Relaxed structures: Ru4Al23Pb

A second Pb atom was put on Al sites at different distances from the first, in Pb-doped RuAl6. All runs used one cell of 28 atoms, in which the atoms and the lattice relaxed.

Ru4Al23Pb (Cm), relaxed in r2SCAN:
{"group": "Cm", "cell": {"a": 9.951, "b": 17.964, "c": 6.62, "beta": 131.02}, "sites": [["Al", "2a", 0.3038, 0, 0.4761], ["Al", "2a", 0.4114, 0, 0.0495], ["Al", "2a", 0.4462, 0.5, 0.1221], ["Al", "4b", 0.1152, 0.4173, 0.6437], ["Al", "4b", 0.1165, 0.0784, 0.6352], ["Al", "4b", 0.1335, 0.3246, 0.3668], ["Al", "4b", 0.1368, 0.175, 0.3682], ["Al", "4b", 0.3077, 0.1257, 0.171], ["Al", "4b", 0.3091, 0.3726, 0.1635], ["Al", "4b", 0.3096, 0.2493, 0.8869], ["Al", "4b", 0.4452, 0.1253, 0.832], ["Al", "4b", 0.4505, 0.251, 0.5256], ["Al", "4b", 0.4506, 0.373, 0.8477], ["Pb", "2a", 0.2801, 0.5, 0.4722], ["Ru", "2a", 0.1196, 0.5, 0.9447], ["Ru", "2a", 0.1266, 0, 0.9687], ["Ru", "4b", 0.1314, 0.2508, 0.0426]]}

Ru4Al23Pb (Cm), relaxed in PBEsol:
{"group": "Cm", "cell": {"a": 9.951, "b": 17.986, "c": 6.631, "beta": 131.11}, "sites": [["Al", "2a", 0.3046, 0, 0.8792], ["Al", "2a", 0.3374, 0.5, 0.9471], ["Al", "2a", 0.4467, 0.5, 0.5255], ["Al", "4b", 0.113, 0.1754, 0.6311], ["Al", "4b", 0.1159, 0.3254, 0.6339], ["Al", "4b", 0.1341, 0.0783, 0.365], ["Al", "4b", 0.1353, 0.4181, 0.3581], ["Al", "4b", 0.2989, 0.2488, 0.4735], ["Al", "4b", 0.2994, 0.127, 0.1511], ["Al", "4b", 0.3047, 0.3749, 0.1683], ["Al", "4b", 0.44, 0.2511, 0.1118], ["Al", "4b", 0.4413, 0.1273, 0.8374], ["Al", "4b", 0.4427, 0.3742, 0.829], ["Pb", "2a", 0.4689, 0, 0.5285], ["Ru", "2a", 0.1235, 0, 0.0311], ["Ru", "2a", 0.1312, 0.5, 0.0562], ["Ru", "4b", 0.1186, 0.2509, 0.9571]]}

Ru2Al11Pb (Imm2), close pair, relaxed in r2SCAN:
{"group": "Imm2", "cell": {"a": 7.658, "b": 18.021, "c": 6.682}, "sites": [["Al", "4c", 0.1752, 0, 0.6973], ["Al", "4d", 0, 0.0856, 0.3437], ["Al", "4d", 0, 0.179, 0.6389], ["Al", "4d", 0, 0.3263, 0.6429], ["Al", "4d", 0, 0.4216, 0.3647], ["Al", "8e", 0.1761, 0.1289, 0.9725], ["Al", "8e", 0.1798, 0.2419, 0.2943], ["Al", "8e", 0.1814, 0.3724, 0.0292], ["Pb", "4c", 0.1918, 0.5, 0.7163], ["Ru", "2a", 0, 0, 0.0166], ["Ru", "2b", 0, 0.5, 0.0699], ["Ru", "4d", 0, 0.2537, 0.961]]}

Ru2Al11Pb (Imm2), close pair, relaxed in PBEsol:
{"group": "Imm2", "cell": {"a": 7.66, "b": 17.998, "c": 6.692}, "sites": [["Al", "4c", 0.1762, 0.5, 0.6985], ["Al", "4d", 0, 0.0789, 0.3637], ["Al", "4d", 0, 0.1719, 0.6476], ["Al", "4d", 0, 0.3204, 0.6374], ["Al", "4d", 0, 0.4159, 0.3449], ["Al", "8e", 0.1756, 0.3713, 0.9729], ["Al", "8e", 0.1798, 0.2574, 0.2937], ["Al", "8e", 0.1814, 0.1274, 0.0277], ["Pb", "4c", 0.1905, 0, 0.7146], ["Ru", "2a", 0, 0, 0.0701], ["Ru", "2b", 0, 0.5, 0.0163], ["Ru", "4d", 0, 0.2465, 0.9614]]}

Ru2Al11Pb (P1), middle pair, relaxed in r2SCAN:
28
Lattice="-0.0432 6.7501 0.082 -7.5133 0.0503 0.052 3.7169 -3.2884 8.9965" pbc="T T T"
Al -6.111 0.259 0.09
Al -3.859 5.644 0.66
Al -0.084 2.429 0.914
Al -6.215 4.798 2.092
Pb -2.629 1.263 2.156
Ru -3.824 3.716 2.233
Ru 0.01 0.255 2.266
Al -1.361 4.726 2.269
Al -5.452 1.774 2.594
Al -3.863 -0.95 3.386
Al -0.148 2.322 3.916
Al -1.335 -0.265 4.495
Al 1.316 -0.268 4.467
Al -5.196 3.694 4.625
Al -2.461 3.732 4.615
Pb -3.767 0.955 5.449
Al -0.035 4.358 5.61
Ru 0.01 -0.138 6.786
Al 1.31 2.151 6.815
Al -2.352 -1.309 6.889
Ru -3.775 3.33 6.886
Al 2.407 -1.31 7.01
Al -1.357 2.201 6.968
Al 0.051 -2.26 8.175
Al -3.662 1.242 8.375
Al 1.347 0.252 8.974
Al -1.394 -0.066 9.055
Al 2.393 3.346 9.054

Ru2Al11Pb (P1), middle pair, relaxed in PBEsol:
28
Lattice="-0.0447 6.752 0.0866 -7.5009 0.0519 0.0669 3.6936 -3.2842 8.996" pbc="T T T"
Al -6.113 0.284 0.103
Al -3.875 5.661 0.7
Al -0.093 2.442 0.943
Pb -2.618 1.277 2.146
Al -6.214 4.812 2.106
Ru 0.004 0.252 2.273
Ru -3.833 3.722 2.259
Al -1.368 4.727 2.313
Al -5.422 1.74 2.626
Al -3.853 -0.943 3.411
Al -0.157 2.316 3.912
Al 1.305 -0.279 4.476
Al -1.338 -0.248 4.501
Al -5.202 3.712 4.642
Al -2.476 3.71 4.633
Pb -3.76 1.003 5.421
Al -0.056 4.354 5.618
Ru -0.003 -0.14 6.791
Al 1.306 2.126 6.762
Al -2.372 -1.284 6.878
Ru -3.786 3.348 6.911
Al 2.397 -1.287 7.014
Al -1.365 2.194 6.992
Al 0.042 -2.254 8.185
Al -3.666 1.224 8.354
Al 1.323 0.288 8.984
Al -1.405 -0.076 9.075
Al 2.366 3.309 9.06

Ru2Al11Pb (P1), far pair, relaxed in r2SCAN:
28
Lattice="-0.0098 6.6503 0.0299 -7.5225 0.0105 0.1168 3.6289 -3.2919 9.1215" pbc="T T T"
Al -6.172 0.138 0.101
Pb -5.211 3.047 0.109
Al -0.19 2.425 1.015
Al -3.901 5.672 0.973
Pb -2.611 1.275 2.071
Ru 0.01 0.263 2.342
Al -1.367 4.682 2.434
Ru -3.833 3.706 2.485
Al -6.187 4.782 2.585
Al -5.289 1.489 2.886
Al -3.753 -0.928 3.849
Al -0.042 2.403 3.781
Al -1.357 0.14 4.618
Al -2.469 3.318 4.635
Al 1.315 -0.148 4.667
Al -5.173 3.537 4.785
Al -3.855 1.06 5.47
Al -0.113 4.316 5.492
Al -2.519 -1.326 6.546
Al 1.267 1.998 6.691
Ru -0.035 -0.248 6.844
Al -1.432 2.006 6.852
Ru -3.816 3.111 6.951
Al 2.345 -1.354 7.091
Al -0.007 -2.493 8.135
Al -3.867 0.915 8.142
Al 1.276 0.327 9.086
Al 2.34 3.052 9.117

Ru2Al11Pb (P1), far pair, relaxed in PBEsol:
28
Lattice="-0.0239 6.6281 0.0423 -7.5403 0.0264 0.1771 3.571 -3.2716 9.0985" pbc="T T T"
Al -6.195 0.164 0.163
Pb -5.202 2.991 0.163
Al -0.213 2.423 1.004
Al -3.937 5.65 0.997
Pb -2.643 1.314 2.047
Ru -0.023 0.28 2.345
Al -1.429 4.694 2.514
Al -6.249 4.793 2.52
Ru -3.894 3.719 2.554
Al -5.322 1.497 2.959
Al -0.072 2.437 3.744
Al -3.773 -0.872 3.852
Al 1.26 -0.2 4.643
Al -1.4 0.234 4.651
Al -2.53 3.242 4.681
Al -5.231 3.611 4.833
Al -0.191 4.288 5.524
Al -3.938 1.041 5.554
Al -2.551 -1.33 6.562
Al 1.216 1.991 6.629
Ru -0.082 -0.24 6.85
Al -1.485 2.01 6.994
Ru -3.885 3.105 7.007
Al 2.328 -1.342 7.093
Al -0.016 -2.463 8.146
Al -3.923 0.934 8.228
Al 1.2 0.363 9.068
Al 2.275 3.025 9.127
